Crystal record: Sr2LaInTe4 (P2/m)

The starting structure is a calculated one from the Alexandria database (agm004861364).

How was it computed?
Structure relaxed by r2SCAN in the program VASP. Relaxed separately: the hybrid HSE06 (VASP) and PBEsol (VASP).

Computing times, on virtual CPUs of a shared AMD EPYC server
Method | k-points | One run
r2SCAN (VASP) | 3×5×3 | not given
r2SCAN (GPAW) | 3×5×3 | 23 min on 8 CPUs
PBEsol (VASP) | 3×5×3 | not given
TPSS (VASP) | 3×5×3 | not given
mBEEF (VASP) | 3×5×3 | not given
B1WC (VASP) | 2×3×2 | not given
HSE06 (VASP) | 2×4×2 | not given
One run is the wall time to compute the 8-atom cell from scratch, at fixed geometry with those k-points, plus any analysis of its bands, orbitals and charges, which differs between methods. Semilocal runs correct the energies, forces and stresses of HSE06 (VASP) for a coarse k-mesh, and a single run's time leaves them out.

Spin-orbit coupling is left out of the properties listed below, though the crystal holds Te. The HSE06 k-mesh is coarse, which can put its gap about 0.1 eV off.

Where are the atoms?
data_Sr2LaInTe4
_symmetry_space_group_name_H-M 'P2/m'
_symmetry_Int_Tables_number 10
_cell_length_a 8.018
_cell_length_b 4.725
_cell_length_c 8.312
_cell_angle_alpha 90
_cell_angle_beta 108.85
_cell_angle_gamma 90
loop_
_atom_site_label
_atom_site_fract_x
_atom_site_fract_y
_atom_site_fract_z
Sr1 0 0 0
Sr2 0 0.5 0.5
In1 0.5 0 0.5
Te1 0.7416 0 0.2408
Te2 0.2528 0.5 0.2385
La1 0.5 0.5 0

What is known of its stability?
At 0 K, PBEsol finds no imaginary vibration at the zone centre.

What does the calculation predict?
Property | Method and value
Band gap (eV) | r2SCAN gives 0.28, HSE06 gives 0.48, PBEsol gives 0.00
Formation energy (eV/atom) | r2SCAN gives −1.607, HSE06 gives −1.551, PBEsol gives −1.334
Volume per atom (Å³) | r2SCAN gives 37.25, HSE06 gives 37.04, PBEsol gives 35.44
Bulk modulus (GPa) | r2SCAN gives 35, PBEsol gives 36
Shear modulus (GPa) | r2SCAN gives 20, PBEsol gives 19
Debye temperature from elasticity (K) | r2SCAN gives 192, PBEsol gives 190

The hybrid B1WC in the program VASP disagrees on the band gap, giving 0.73 eV.